Relaxed structures: Si7GeSn6

One point defect at a time was put into Si7GeSn6: Sn-on-Si antisite (site 5 of 7); Sn vacancy (site 2 of 6); Sn vacancy (site 5 of 6). The perfect cell has 28 atoms. Its lattice was held, and the atoms relaxed.

A neutral Sn-on-Si antisite (site 5 of 7) in Si7GeSn6 (Imm2), 28-atom cell, relaxed in r2SCAN:
28
Lattice="-4.1851 4.2054 0 -4.1851 -4.2054 0 -2.0925 -2.1027 20.868" pbc="T T T"
Sn -6.379 0 1.175
Sn -1.991 0 1.175
Si -4.185 -4.205 2.799
Sn -4.185 0 2.811
Sn -4.185 -2.214 4.424
Sn -4.185 2.214 4.424
Si -6.278 -2.103 5.93
Si -2.093 -2.103 5.932
Sn -6.235 -0.001 7.416
Sn -2.136 0.001 7.416
Sn -4.185 -4.205 9.163
Sn -4.185 0 9.243
Si -8.372 -2.084 10.7
Si -4.183 -2.122 10.7
Si -6.278 -2.103 11.939
Si -2.093 -2.103 11.947
Sn -6.286 -4.201 13.452
Sn -6.269 -0.004 13.452
Ge -4.185 -4.205 14.997
Ge -4.185 0 15.014
Sn -8.381 -2.098 16.549
Sn -4.175 -2.107 16.549
Si -6.278 -2.103 18.043
Si -2.093 -2.103 18.086
Si -6.279 -4.179 19.299
Si -6.276 -0.026 19.299
Si -4.185 -4.205 20.54
Si -4.185 0 20.542

A neutral Sn-on-Si antisite (site 5 of 7) in Si7GeSn6 (Imm2), 28-atom cell, relaxed in PBEsol:
28
Lattice="-4.1715 4.1997 0 -4.1715 -4.1997 0 -2.0858 -2.0998 20.7533" pbc="T T T"
Sn -6.364 0.001 1.148
Sn -1.979 -0.001 1.148
Si -4.172 -4.2 2.774
Sn -4.172 0 2.78
Sn -4.171 -2.211 4.389
Sn -4.172 2.211 4.389
Si -6.257 -2.1 5.894
Si -2.086 -2.1 5.896
Sn -6.21 -0.001 7.371
Sn -2.134 0.001 7.371
Sn -4.172 -4.2 9.116
Sn -4.172 0 9.207
Si -8.345 -2.077 10.65
Si -4.169 -2.123 10.65
Si -6.257 -2.1 11.876
Si -2.086 -2.1 11.887
Sn -6.268 -4.194 13.381
Sn -6.247 -0.006 13.381
Ge -4.172 -4.2 14.924
Ge -4.172 0 14.946
Sn -8.357 -2.094 16.473
Sn -4.157 -2.106 16.473
Si -6.257 -2.1 17.955
Si -2.086 -2.1 18.01
Si -6.259 -4.171 19.192
Si -6.256 -0.029 19.192
Si -4.172 -4.2 20.41
Si -4.172 0 20.413

A neutral Sn vacancy (site 2 of 6) in Si7GeSn6 (Imm2), 28-atom cell, relaxed in r2SCAN:
27
Lattice="-4.1851 4.2054 0 -4.1851 -4.2054 0 -2.0925 -2.1027 20.868" pbc="T T T"
Sn -6.125 -0.004 1.272
Sn -1.942 0.013 1.274
Si -8.239 0.002 2.835
Si -4.056 0.007 2.839
Sn -4.134 -2.101 4.383
Sn -4.141 2.11 4.387
Si -6.251 -2.103 5.964
Si -6.253 2.111 5.969
Sn -6.342 0.003 7.488
Sn -2.188 0.006 7.503
Sn -4.28 -4.201 9.368
Sn -4.303 0.004 9.418
Si -4.371 -2.126 10.944
Si -4.371 2.135 10.944
Si -2.299 -2.171 12.239
Si -6.484 -2.026 12.238
Ge -6.195 0.004 13.567
Sn -6.584 -4.201 13.921
Ge -8.242 0.004 14.923
Sn -8.043 -2.22 16.401
Sn -3.858 -1.976 16.401
Si -5.977 -2.065 17.99
Si -5.977 2.074 17.99
Si -5.992 -4.201 19.263
Si -6.052 0.005 19.304
Si -8.136 -4.201 20.562
Si -8.147 0.005 20.597

A neutral Sn vacancy (site 2 of 6) in Si7GeSn6 (Imm2), 28-atom cell, relaxed in PBEsol:
27
Lattice="-4.1715 4.1997 0 -4.1715 -4.1997 0 -2.0858 -2.0998 20.7533" pbc="T T T"
Sn -6.099 -0.009 1.233
Sn -1.933 0.017 1.235
Si -8.206 0.001 2.795
Si -4.037 0.007 2.806
Sn -4.115 -2.102 4.343
Sn -4.125 2.11 4.348
Si -6.225 -2.103 5.927
Si -6.227 2.111 5.936
Sn -6.308 0.002 7.451
Sn -2.194 0.007 7.472
Sn -4.263 -4.195 9.348
Sn -4.295 0.005 9.436
Si -4.37 -2.139 10.942
Si -4.371 2.148 10.942
Si -2.3 -2.181 12.225
Si -6.472 -2.01 12.224
Ge -6.074 0.004 13.574
Sn -6.648 -4.195 13.899
Ge -8.235 0.005 14.795
Sn -8.018 -2.235 16.271
Sn -3.847 -1.956 16.272
Si -5.957 -2.06 17.861
Si -5.957 2.069 17.86
Si -5.965 -4.196 19.116
Si -6.036 0.005 19.165
Si -8.102 -4.196 20.404
Si -8.117 0.005 20.455

A neutral Sn vacancy (site 5 of 6) in Si7GeSn6 (Imm2), 28-atom cell, relaxed in r2SCAN:
27
Lattice="-4.1851 4.2054 0 -4.1851 -4.2054 0 -2.0925 -2.1027 20.868" pbc="T T T"
Sn -2.124 0.139 1.538
Sn -6.31 0.154 1.468
Si -4.168 -4.136 3.062
Si -4.252 0.315 3.051
Si -4.132 2.296 4.426
Sn -4.249 -1.894 4.493
Si -6.441 -2.171 5.848
Sn -1.947 -1.487 6.169
Sn -6.371 -0.044 7.448
Sn -4.739 -4.311 9.069
Sn -3.945 -0.077 9.144
Si -4.357 -2.182 10.666
Si -4.342 2.035 10.68
Si -2.252 -2.191 11.944
Si -6.432 -2.07 11.945
Sn -6.415 -4.222 13.451
Sn -6.399 -0.015 13.56
Ge -4.338 -4.162 15.094
Ge -4.277 0.041 15.108
Sn -4.274 -2.054 16.695
Sn -8.46 -2.044 16.688
Si -6.364 -1.994 18.249
Si -2.17 -2.019 18.25
Si -6.348 -4.095 19.511
Si -6.343 0.109 19.552
Si -8.406 -4.085 20.824
Si -4.271 -4.054 20.809

A neutral Sn vacancy (site 5 of 6) in Si7GeSn6 (Imm2), 28-atom cell, relaxed in PBEsol:
27
Lattice="-4.1715 4.1997 0 -4.1715 -4.1997 0 -2.0858 -2.0998 20.7533" pbc="T T T"
Sn -6.284 0.16 1.487
Sn -2.12 0.157 1.618
Si -4.125 -4.106 3.12
Si -4.267 0.353 3.12
Si -4.13 2.333 4.496
Sn -4.273 -1.867 4.559
Si -6.456 -2.301 5.924
Sn -1.975 -1.074 6.235
Sn -6.363 -0.012 7.298
Sn -4.691 -4.364 8.935
Sn -3.923 -0.136 8.946
Si -4.349 -2.213 10.516
Si -4.306 1.961 10.531
Si -2.238 -2.238 11.792
Si -6.406 -2.103 11.816
Sn -6.385 -4.261 13.311
Sn -6.375 -0.048 13.442
Ge -4.326 -4.177 14.986
Ge -4.25 0.014 14.995
Sn -8.425 -2.063 16.587
Sn -4.257 -2.069 16.605
Si -6.345 -1.992 18.168
Si -2.154 -2.02 18.166
Si -6.322 -4.09 19.43
Si -6.32 0.112 19.474
Si -8.376 -4.086 20.748
Si -4.253 -4.027 20.739
